Magnetic moments of Tb2Ni7Si3 (P6/mmm)

The starting structure is that of Tm2Co7B3 (P6/mmm), with Tm replaced by Tb, Co replaced by Ni, and B replaced by Si.

Method
VASP relaxed the atoms and the lattice in PBE, with PBE PAW potentials (Si, Ni_pv, Tb_3), a 520 eV cutoff, Gaussian smearing of 0.1 eV and 6×6×2 k-points along the computed cell's own vectors. The spins are collinear and spin–orbit coupling is left out, so no moment has an orbital part. An atom's moment is the part within a sphere round it, so the atoms' moments needn't add up to the cell's.

Computing times, on virtual CPUs of a shared Intel Xeon server
Method | k-points | Work | Runs | Total CPU time
PBE (VASP) | 6×6×2 | 1 cell of 24 atoms, relaxed | 4 | 6.3 h
A total includes any relaxation, mostly from another method's geometry, and further runs for band edges, spin states, other properties or references, whose cells and meshes can differ.

The 4f electrons of Tb are frozen in the core, as in Tb³⁺, so no computed moment includes theirs. By Hund's rules the free ion has 9 μB, from spin and orbit together, and a crystal's field can lower that. The PBE formation energy is against the pure elements, each relaxed by the same method, and has no fitted corrections. In a test on known compounds, such values lay typically 0.05 eV per atom from measured enthalpies, and over 0.18 in one case of ten. It doesn't show whether the crystal is stable against other compounds.

Results
Property | Method and value
Net spin moment of the 24-atom cell, without the 4f electrons of Tb | PBE gives 0.01 μB
Formation energy | PBE gives −0.620 eV/atom
Volume | PBE gives 13.93 Å³ per atom

In PBE the state given has no atom with a moment of 0.1 μB or more, and no gap or one of under 0.1 eV. Its spins started with sizes of 1.5 μB on Ni. The crystal was first relaxed from a start with parallel spins, and two other patterns of signs were then tried at that geometry. Both ended with much the same moments as the first. An order that wasn't tried may lie lower. The relaxation kept the symmetry of the atoms and their starting spins. Any distortions of under 0.02 Å were then averaged out.

Structure
The crystal is hexagonal (P6/mmm). Its 24-atom cell in fractional coordinates:
a, b, c = 5.124, 5.124, 14.703 Å; α, β, γ = 90°, 90°, 120°
Si 0.3333 0.6667 0.5
Si 0.6667 0.3333 0.5
Si 0.3333 0.6667 0.7453
Si 0.6667 0.3333 0.7453
Si 0.6667 0.3333 0.2547
Si 0.3333 0.6667 0.2547
Ni 0.3333 0.6667 0
Ni 0.6667 0.3333 0
Ni 0.5 0 0.8667
Ni 0 0.5 0.8667
Ni 0.5 0.5 0.8667
Ni 0.5 0 0.1333
Ni 0 0.5 0.1333
Ni 0.5 0.5 0.1333
Ni 0.5 0 0.623
Ni 0 0.5 0.623
Ni 0.5 0.5 0.623
Ni 0.5 0 0.377
Ni 0 0.5 0.377
Ni 0.5 0.5 0.377
Tb 0 0 0
Tb 0 0 0.5
Tb 0 0 0.7546
Tb 0 0 0.2454

Spin moments in μB, without the 4f electrons of Tb, in the same order of atoms:
PBE: 0.00 0.00 0.00 0.00 0.00 0.00 0.00 0.00 0.00 0.00 0.00 0.00 0.00 0.00 0.00 0.00 0.00 0.00 0.00 0.00 0.00 0.00 0.00 0.00